Relaxed structures: MgNi2

In MgNi2, every Ni atom was replaced by Co or Pt. Each began in the structure of MgNi2, and the atoms and the lattice relaxed within its symmetry.

MgNi2 (Fd-3m), relaxed in r2SCAN (VASP):
{"group": "Fd-3m", "origin": 2, "cell": {"a": 6.737}, "sites": [["Mg", "8a", 0.125, 0.125, 0.125], ["Ni", "16d", 0, 0, 0.5]]}

MgNi2 (Fd-3m), relaxed in WC (GPAW):
{"group": "Fd-3m", "origin": 2, "cell": {"a": 6.746}, "sites": [["Mg", "8a", 0.125, 0.125, 0.125], ["Ni", "16d", 0, 0, 0.5]]}

MgNi2 (Fd-3m), relaxed in SCAN+rVV10 (VASP):
{"group": "Fd-3m", "origin": 2, "cell": {"a": 6.687}, "sites": [["Mg", "8a", 0.125, 0.125, 0.125], ["Ni", "16d", 0, 0, 0.5]]}

MgNi2 (Fd-3m), relaxed in LDA (SIESTA):
{"group": "Fd-3m", "origin": 2, "cell": {"a": 6.64}, "sites": [["Mg", "8a", 0.125, 0.125, 0.125], ["Ni", "16d", 0, 0, 0.5]]}

MgCo2 (Fd-3m), spin-polarized, relaxed in PBEsol (Quantum ESPRESSO):
{"group": "Fd-3m", "origin": 2, "cell": {"a": 6.748}, "sites": [["Co", "16d", 0, 0, 0.5], ["Mg", "8a", 0.125, 0.125, 0.125]]}

MgCo2 (Fd-3m), spin-polarized, relaxed in SCAN+rVV10 (VASP):
{"group": "Fd-3m", "origin": 2, "cell": {"a": 6.757}, "sites": [["Co", "16d", 0, 0, 0.5], ["Mg", "8a", 0.125, 0.125, 0.125]]}

MgPt2 (Fd-3m), unstable to distortion according to a learned potential, relaxed in r2SCAN (VASP):
{"group": "Fd-3m", "origin": 2, "cell": {"a": 7.448}, "sites": [["Mg", "8a", 0.125, 0.125, 0.125], ["Pt", "16d", 0, 0, 0.5]]}

MgPt2 (Fd-3m), unstable to distortion according to a learned potential, relaxed in PBEsol (Quantum ESPRESSO):
{"group": "Fd-3m", "origin": 2, "cell": {"a": 7.414}, "sites": [["Mg", "8a", 0.125, 0.125, 0.125], ["Pt", "16d", 0, 0, 0.5]]}

MgPt2 (Fd-3m), unstable to distortion according to a learned potential, relaxed in WC (GPAW):
{"group": "Fd-3m", "origin": 2, "cell": {"a": 7.442}, "sites": [["Mg", "8a", 0.125, 0.125, 0.125], ["Pt", "16d", 0, 0, 0.5]]}

MgPt2 (Fd-3m), unstable to distortion according to a learned potential, relaxed in SCAN+rVV10 (VASP):
{"group": "Fd-3m", "origin": 2, "cell": {"a": 7.325}, "sites": [["Mg", "8a", 0.125, 0.125, 0.125], ["Pt", "16d", 0, 0, 0.5]]}

MgPt2 (Fd-3m), unstable to distortion according to a learned potential, relaxed in HSE12s (VASP):
{"group": "Fd-3m", "origin": 2, "cell": {"a": 7.418}, "sites": [["Mg", "8a", 0.125, 0.125, 0.125], ["Pt", "16d", 0, 0, 0.5]]}

MgPt2 (Fd-3m), unstable to distortion according to a learned potential, relaxed in LDA (SIESTA):
{"group": "Fd-3m", "origin": 2, "cell": {"a": 7.367}, "sites": [["Mg", "8a", 0.125, 0.125, 0.125], ["Pt", "16d", 0, 0, 0.5]]}

MgPt2 (Fd-3m), held on the lattice of MgNi2, relaxed in r2SCAN (VASP):
{"group": "Fd-3m", "origin": 2, "cell": {"a": 6.737}, "sites": [["Mg", "8a", 0.125, 0.125, 0.125], ["Pt", "16d", 0, 0, 0.5]]}

MgPt2 (Fd-3m), held on the lattice of MgNi2, relaxed in PBEsol (Quantum ESPRESSO):
{"group": "Fd-3m", "origin": 2, "cell": {"a": 6.726}, "sites": [["Mg", "8a", 0.125, 0.125, 0.125], ["Pt", "16d", 0, 0, 0.5]]}

MgPt2 (Fd-3m), held on the lattice of MgNi2, relaxed in SCAN+rVV10 (VASP):
{"group": "Fd-3m", "origin": 2, "cell": {"a": 6.687}, "sites": [["Mg", "8a", 0.125, 0.125, 0.125], ["Pt", "16d", 0, 0, 0.5]]}
